Monoclinic Sr3Au2Pb4 from first principles

Sr3Au2Pb4 was built from Sr3Au2Sn4 (C2/m) by replacing Sn by Pb.

The DFT code relaxed the cell in PBEsol, with the DFT code's soft PAW datasets, plane waves to 420 eV, Gaussian smearing of 0.1 eV. A copy was also relaxed with the hybrid HSE06, the machine-learned potential MACE-MPA-0 and r2SCAN.

Computing times, on virtual CPUs of a shared AMD EPYC server
Method | k-points | One run
PBEsol | 8×8×4 | 86 s on 1 CPU
r2SCAN | 8×8×4 | 68 s on 1 CPU
HSE06 | 8×8×4 | 48 s on 12 CPUs
MACE-MPA-0 | n/a | under 1 s on 1 CPU
One run is the wall time to compute the 9-atom cell from scratch, at fixed geometry with those k-points, plus any analysis of its bands, orbitals and charges, which differs between methods.

HSE06 tends to make a metal's bands too wide and its moments too large, so a GGA is often nearer to measurement. The density of states is a broadened average over interpolated bands, and can be 20% or more from the value at the Fermi level itself.

Property | PBEsol | HSE06 | MACE-MPA-0 | r2SCAN
Formation energy (eV/atom) | −0.512 | −0.538 | −0.491 | −0.612
Volume per atom (Å³) | 29.61 | 30.77 | 31.28 | 30.62
Bulk modulus (GPa) | 42 | n/a | 31 | 42
Density of states within 0.4 eV of E_F (states/eV per atom) | 0.41 | 0.33 | n/a | 0.37
Shear modulus (GPa) | 18 | n/a | 11 | 19
Debye temperature from elasticity (K) | 151 | n/a | 120 | 154

It has no band gap in PBEsol. It has none in HSE06 either.

At 0 K, PBEsol finds no imaginary vibration at the zone centre, though MACE-MPA-0 finds a vibration that is very soft or unstable.

The crystal is monoclinic (C2/m). Its primitive cell in fractional coordinates:
a, b, c = 6.343, 6.343, 9.536 Å; α, β, γ = 105.08°, 105.08°, 46.41°
Sr 0 0 0
Sr 0.3633 0.3633 0.3139
Sr 0.6367 0.6367 0.6861
Pb 0.0992 0.0992 0.4202
Pb 0.9008 0.9008 0.5798
Pb 0.3054 0.3054 0.9467
Pb 0.6946 0.6946 0.0533
Au 0.3291 0.3291 0.6612
Au 0.6709 0.6709 0.3388